Relaxed structures: Sc2HfNbO

In Sc2HfNbO, every Nb atom was replaced by V, Ta or W. Each began in the structure of Sc2HfNbO, and the atoms and the lattice relaxed within its symmetry.

Sc2HfNbO (P4/mmm), relaxed in PBEsol (our DFT code):
{"group": "P4/mmm", "cell": {"a": 4.318, "c": 4.492}, "sites": [["Hf", "1a", 0, 0, 0], ["Nb", "1c", 0.5, 0.5, 0], ["O", "1b", 0, 0, 0.5], ["Sc", "2e", 0, 0.5, 0.5]]}

Sc2HfNbO (P4/mmm), relaxed in AM05 (VASP):
{"group": "P4/mmm", "cell": {"a": 4.333, "c": 4.46}, "sites": [["Hf", "1a", 0, 0, 0], ["Nb", "1c", 0.5, 0.5, 0], ["O", "1b", 0, 0, 0.5], ["Sc", "2e", 0, 0.5, 0.5]]}

Sc2HfVO (P4/mmm), spin-polarized, not the ground state, unstable to distortion according to a learned potential, relaxed in PBEsol (our DFT code):
{"group": "P4/mmm", "cell": {"a": 4.268, "c": 4.454}, "sites": [["Hf", "1a", 0, 0, 0], ["O", "1b", 0, 0, 0.5], ["Sc", "2e", 0, 0.5, 0.5], ["V", "1c", 0.5, 0.5, 0]]}

Sc2HfVO (P4/mmm), spin-polarized, not the ground state, unstable to distortion according to a learned potential, relaxed in AM05 (VASP):
{"group": "P4/mmm", "cell": {"a": 4.285, "c": 4.418}, "sites": [["Hf", "1a", 0, 0, 0], ["O", "1b", 0, 0, 0.5], ["Sc", "2e", 0, 0.5, 0.5], ["V", "1c", 0.5, 0.5, 0]]}

Sc2HfTaO (P4/mmm), relaxed in PBEsol (our DFT code):
{"group": "P4/mmm", "cell": {"a": 4.317, "c": 4.483}, "sites": [["Hf", "1a", 0, 0, 0], ["O", "1b", 0, 0, 0.5], ["Sc", "2e", 0, 0.5, 0.5], ["Ta", "1c", 0.5, 0.5, 0]]}

Sc2HfTaO (P4/mmm), relaxed in AM05 (VASP):
{"group": "P4/mmm", "cell": {"a": 4.33, "c": 4.455}, "sites": [["Hf", "1a", 0, 0, 0], ["O", "1b", 0, 0, 0.5], ["Sc", "2e", 0, 0.5, 0.5], ["Ta", "1c", 0.5, 0.5, 0]]}

Sc2HfWO (P4/mmm), unstable to distortion according to a learned potential, relaxed in PBEsol (our DFT code):
{"group": "P4/mmm", "cell": {"a": 4.247, "c": 4.47}, "sites": [["Hf", "1a", 0, 0, 0], ["O", "1b", 0, 0, 0.5], ["Sc", "2e", 0, 0.5, 0.5], ["W", "1c", 0.5, 0.5, 0]]}

Sc2HfWO (P4/mmm), unstable to distortion according to a learned potential, relaxed in AM05 (VASP):
{"group": "P4/mmm", "cell": {"a": 4.26, "c": 4.44}, "sites": [["Hf", "1a", 0, 0, 0], ["O", "1b", 0, 0, 0.5], ["Sc", "2e", 0, 0.5, 0.5], ["W", "1c", 0.5, 0.5, 0]]}

Sc2HfVO (P4/mmm), held on the lattice of Sc2HfNbO, spin-polarized, relaxed in r2SCAN (our DFT code) (doubtful):
{"group": "P4/mmm", "cell": {"a": 4.36, "c": 4.544}, "sites": [["Hf", "1a", 0, 0, 0], ["O", "1b", 0, 0, 0.5], ["Sc", "2e", 0, 0.5, 0.5], ["V", "1c", 0.5, 0.5, 0]]}

Sc2HfVO (P4/mmm), held on the lattice of Sc2HfNbO, spin-polarized, relaxed in PBEsol (our DFT code):
{"group": "P4/mmm", "cell": {"a": 4.318, "c": 4.492}, "sites": [["Hf", "1a", 0, 0, 0], ["O", "1b", 0, 0, 0.5], ["Sc", "2e", 0, 0.5, 0.5], ["V", "1c", 0.5, 0.5, 0]]}

Sc2HfVO (P4/mmm), held on the lattice of Sc2HfNbO, spin-polarized, relaxed in AM05 (VASP):
{"group": "P4/mmm", "cell": {"a": 4.333, "c": 4.46}, "sites": [["Hf", "1a", 0, 0, 0], ["O", "1b", 0, 0, 0.5], ["Sc", "2e", 0, 0.5, 0.5], ["V", "1c", 0.5, 0.5, 0]]}
